Computed properties of PdAu6Ga (I4/mmm)

The starting structure is a calculated one from the Alexandria database (agm005823415).

We optimised the atoms and lattice with plane-wave r2SCAN in our DFT code, keeping the symmetry. For comparison we relaxed it with the hybrid HSE06 (our DFT code), PBEsol (our DFT code) and the machine-learned potential PET-OMat-S.

Computing times, on virtual CPUs of a shared AMD EPYC server
Method | k-points | One run
r2SCAN (our DFT code) | 9×9×9 | 95 s on 1 CPU
PBEsol (our DFT code) | 9×9×9 | 61 s on 1 CPU
OFR2 (VASP) | 9×9×9 | not given
r2SCAN+D3(BJ)-ATM (our DFT code) | 9×9×9 | 50 s on 1 CPU
HSE06 (our DFT code) | 7×7×7 | 88 s on 8 CPUs
HISS+SOC (our DFT code) | 7×7×7 | 3.7 min on 16 CPUs
PET-OMat-S | n/a | under 1 s on 1 CPU
PBEsol+DMFT (w2dynamics) | 10×10×10 | not given
One run is the wall time to compute the 8-atom cell from scratch, at fixed geometry with those k-points, plus any analysis of its bands, orbitals and charges, which differs between methods. DMFT's k-points and times are for primitive cells, which can have fewer atoms, and one run covers its bands and all the iterations of its loop.

r2SCAN: This metal's shear constants change too much with the k-mesh or smearing to give. HSE06 tends to make a metal's bands too wide and its moments too large, so a GGA is often nearer to measurement. The density of states is a broadened average over interpolated bands, and can be 20% or more from the value at the Fermi level itself.

data_PdAu6Ga
_symmetry_space_group_name_H-M 'I4/mmm'
_symmetry_Int_Tables_number 139
_cell_length_a 3.996
_cell_length_b 3.996
_cell_length_c 16.949
_cell_angle_alpha 90
_cell_angle_beta 90
_cell_angle_gamma 90
loop_
_atom_site_label
_atom_site_fract_x
_atom_site_fract_y
_atom_site_fract_z
Ga1 0 0 0.5
Pd1 0 0 0
Au1 0 0 0.2448
Au2 0 0.5 0.1197

Property | r2SCAN | HSE06 | PBEsol | PET-OMat-S
Formation energy (eV/atom) | −0.116 | −0.156 | −0.131 | −0.133
Volume per atom (Å³) | 16.92 | 16.94 | 16.46 | 17.35
Bulk modulus (GPa) | 149 | 145 | 167 | 130
Density of states at E_F (states/eV per atom) | 0.29 | 0.25 | 0.30 | n/a
Shear modulus (GPa) | n/a | n/a | 30 | 14
Debye temperature from elasticity (K) | n/a | n/a | 177 | 122
Highest phonon at Γ (cm⁻¹) | n/a | 165 | 172 | 154

It has no band gap in r2SCAN. It has none in HSE06 or HISS+SOC either. Dynamical mean-field theory (PBEsol+DMFT in w2dynamics; U = 5.1 eV and J = 0.7 eV on Pd d) describes the paramagnet at 600 K. Such results depend on U and J. The paramagnet is a Fermi liquid. It has a mass enhancement of 1.0 and no large unscreened d moment.

At 0 K, PBEsol finds no imaginary vibration at the zone centre, though PET-OMat-S finds it unstable, with imaginary vibration in a supercell of 32 atoms (down to 28i cm⁻¹).